Crystal record: Y2AgSn (Fm-3m)

The starting structure is a calculated one from the Alexandria database (agm002192447).

Our DFT code relaxed the cell in r2SCAN, with our DFT code's soft PAW datasets, plane waves to 500 eV, Gaussian smearing of 0.1 eV. A copy was also relaxed with PBEsol (our DFT code).

Computing times, on virtual CPUs of a shared AMD EPYC server
Method | k-points | One run
r2SCAN (our DFT code) | 10×10×10 | 32 s on 1 CPU
PBEsol (our DFT code) | 10×10×10 | 14 s on 1 CPU
r2SCAN-L (VASP) | 10×10×10 | not given
SCAN (GPAW) | 10×10×10 | not given
HSE06 (our DFT code) | 8×8×8 | 48 s on 6 CPUs
HSEsol (our DFT code) | 8×8×8 | 28 s on 6 CPUs
One run is the wall time to compute the 4-atom cell from scratch, at fixed geometry with those k-points, plus any analysis of its bands, orbitals and charges, which differs between methods.

The plasma energy is the unscreened one, from the bands' slopes on the Fermi surface, which was sampled on a fine grid of its own, and not on the k-mesh. It is not the plasmon's energy, which is shifted by transitions between bands. Among metals that have been measured, Drude fits to optical data mostly come within 10% of such values for simple and noble metals. They are up to about 40% lower for transition metals and their compounds, and lower still for strongly correlated ones. The resistivity is only the part that phonons cause in a perfect, ordered crystal, by the Boltzmann equation with harmonic phonons and no thermal expansion. ABINIT's is scaled to our DFT code's PBEsol plasma energy. In tests, half of 74 compounds measured 1.1 to 2 times r2SCAN's value, or 1.2 to 2.1 times PBEsol's, in part from their defects. A quarter measured more, carbides often several times as much, and a few about a third less than was computed.

Property | Method and value
Formation energy (eV/atom) | r2SCAN gives −0.587, PBEsol gives −0.585
Volume per atom (Å³) | r2SCAN gives 25.14, PBEsol gives 24.24
Resistivity from phonons at 300 K (mean over directions), in μΩ cm | r2SCAN gives 77.2, PBEsol gives 85.9
Drude plasma energy (mean over directions), in eV | r2SCAN gives 3.04, PBEsol gives 2.87

It has no band gap in r2SCAN, and the states at the Fermi level are mainly Y d. It has none in HSE06 or HSEsol either.

At 0 K, r2SCAN finds no imaginary vibration in a supercell of 32 atoms.

Cubic, Fm-3m (No. 225), with a = 7.382 Å
Y 8c (1/4, 1/4, 1/4)
Ag 4a (0, 0, 0)
Sn 4b (0, 0, 1/2)